Trigonal LuZrN2 from first principles

LuZrN2 was built from YZrN2 (R-3m) by replacing Y by Lu.

How was it computed?
Our DFT code relaxed the cell in r2SCAN, with our DFT code's soft PAW datasets, plane waves to 500 eV, Gaussian smearing of 0.1 eV. A copy was also relaxed with PBEsol (our DFT code).

Computing times, on virtual CPUs of a shared AMD EPYC server
Method | k-points | One run
r2SCAN (our DFT code) | 12×12×12 | 32 s on 1 CPU
PBEsol (our DFT code) | 12×12×12 | 25 s on 1 CPU
r2SCAN+D3(BJ)+SOC (our DFT code) | 12×12×12 | 71 s on 1 CPU
MS0 (VASP) | 12×12×12 | not given
HSE06 (our DFT code) | 10×10×10 | 37 s on 4 CPUs
One run is the wall time to compute the 4-atom cell from scratch, at fixed geometry with those k-points, plus any analysis of its bands, orbitals and charges, which differs between methods.

The plasma energy is the unscreened one, from the bands' slopes on the Fermi surface, which was sampled on a fine grid of its own, and not on the k-mesh. It is not the plasmon's energy, which is shifted by transitions between bands. Among metals that have been measured, Drude fits to optical data mostly come within 10% of such values for simple and noble metals. They are up to about 40% lower for transition metals and their compounds, and lower still for strongly correlated ones. The mean over directions is a root mean square. The resistivity is only the part that phonons cause in a perfect, ordered crystal, by the Boltzmann equation with harmonic phonons and no thermal expansion. In tests, half of 74 compounds measured 1.1 to 2 times r2SCAN's value, or 1.2 to 2.1 times PBEsol's, in part from their defects. A quarter measured more, carbides often several times as much, and a few about a third less than was computed. The mean over directions is the inverse of the mean conductivity, and is near a polycrystal's value.

What does the calculation predict?
Method | Formation energy (eV/atom) | Volume per atom (Å³) | Resistivity from phonons at 300 K (mean over directions), in μΩ cm | Drude plasma energy (mean over directions), in eV
r2SCAN | −2.036 | 12.54 | 14.4 | 6.38
PBEsol | −1.965 | 12.27 | 12.0 | 6.46

It has no band gap in r2SCAN, and the states at the Fermi level are mainly Zr d and Lu d. It has none in HSE06 either.

What is known of its stability?
At 0 K, r2SCAN finds no imaginary vibration in a supercell of 500 atoms.

Where are the atoms?
Trigonal, R-3m (No. 166, hexagonal axes), with a = 3.278 Å, c = 16.167 Å
N 6c (0, 0, 0.2471)
Lu 3a (0, 0, 0)
Zr 3b (0, 0, 1/2)